Relaxed structures: Ga2SeS

Sheets with different numbers of (100) layers were taken from layered Ga2SeS, stacked as in the bulk. Indices refer to the conventional cell of the ordered crystal (C2/m). On the hexagonal axes of the simpler crystal in which S and Se aren't told apart, (100) is of the type {0001}. Each sheet stands free in vacuum, and its atoms and in-plane lattice relaxed.

Ga2SeS (C2/m), relaxed in PBE+D3(BJ) (GPAW):
{"group": "C2/m", "cell": {"a": 32.119, "b": 3.692, "c": 6.385, "beta": 100.76}, "sites": [["Ga", "4i", 0.0858, 0.5, 0.9201], ["Ga", "4i", 0.0861, 0, 0.4243], ["Ga", "4i", 0.1635, 0.5, 0.999], ["Ga", "4i", 0.1639, 0, 0.4914], ["S", "4i", 0.0526, 0, 0.7233], ["S", "4i", 0.1977, 0.5, 0.3603], ["Se", "4i", 0.0469, 0.5, 0.22], ["Se", "4i", 0.2023, 0, 0.8649]]}

A sheet of Ga2SeS (C2/m), 1 layer, relaxed in PBE+D3(BJ) (GPAW):
8
Lattice="6.3842 0 0 0 3.6921 0 0 0 17.9014" pbc="T T F"
Se 5.267 1.846 6.496
S 2.078 0 6.669
Ga 4.187 0 7.731
Ga 1.031 1.846 7.731
Ga 4.223 0 10.187
Ga 0.995 1.846 10.187
S 5.27 1.846 11.249
Se 2.075 0 11.422

A sheet of Ga2SeS (C2/m), 2 layers, relaxed in PBE+D3(BJ) (GPAW):
16
Lattice="6.3857 0 0 0 3.6916 0 0 0 25.8162" pbc="T T F"
Se 5.266 1.846 6.482
S 2.08 0 6.669
Ga 4.194 0 7.724
Ga 1.024 1.846 7.721
Ga 4.231 0 10.181
Ga 0.986 1.846 10.174
S 5.269 1.846 11.251
Se 2.076 0 11.395
Se 0.923 1.846 14.421
S 4.117 0 14.565
Ga 2.014 0 15.642
Ga 5.154 1.846 15.635
Ga 1.975 0 18.095
Ga 5.191 1.846 18.092
S 0.92 1.846 19.148
Se 4.12 0 19.335
